Relaxed structures: CaWO4

In CaWO4, every Ca atom was replaced by Sr or Ba. Each began in the structure of CaWO4, and the atoms and the lattice relaxed within its symmetry.

SrWO4 (I41/a), relaxed in PBE (SIESTA):
{"group": "I4_1/a", "origin": 2, "cell": {"a": 5.47, "c": 12.113}, "sites": [["O", "16f", 0.1397, 0.0129, 0.7073], ["Sr", "4a", 0, 0.25, 0.125], ["W", "4b", 0, 0.25, 0.625]]}

BaWO4 (I41/a), relaxed in PBE (SIESTA):
{"group": "I4_1/a", "origin": 2, "cell": {"a": 5.657, "c": 12.923}, "sites": [["Ba", "4a", 0, 0.25, 0.125], ["O", "16f", 0.122, 0.0153, 0.7029], ["W", "4b", 0, 0.25, 0.625]]}

SrWO4 (I41/a), held on the lattice of CaWO4, relaxed in PBEsol (VASP):
{"group": "I4_1/a", "origin": 2, "cell": {"a": 5.234, "c": 11.25}, "sites": [["O", "16f", 0.1629, 0.0171, 0.7135], ["Sr", "4a", 0, 0.25, 0.125], ["W", "4b", 0, 0.25, 0.625]]}

SrWO4 (I41/a), held on the lattice of CaWO4, relaxed in LDA (Quantum ESPRESSO):
{"group": "I4_1/a", "origin": 2, "cell": {"a": 5.158, "c": 11.007}, "sites": [["O", "16f", 0.1695, 0.0187, 0.7154], ["Sr", "4a", 0, 0.25, 0.125], ["W", "4b", 0, 0.25, 0.625]]}

SrWO4 (I41/a), held on the lattice of CaWO4, relaxed in PBE (SIESTA):
{"group": "I4_1/a", "origin": 2, "cell": {"a": 5.293, "c": 11.5}, "sites": [["O", "16f", 0.1568, 0.0153, 0.7119], ["Sr", "4a", 0, 0.25, 0.125], ["W", "4b", 0, 0.25, 0.625]]}
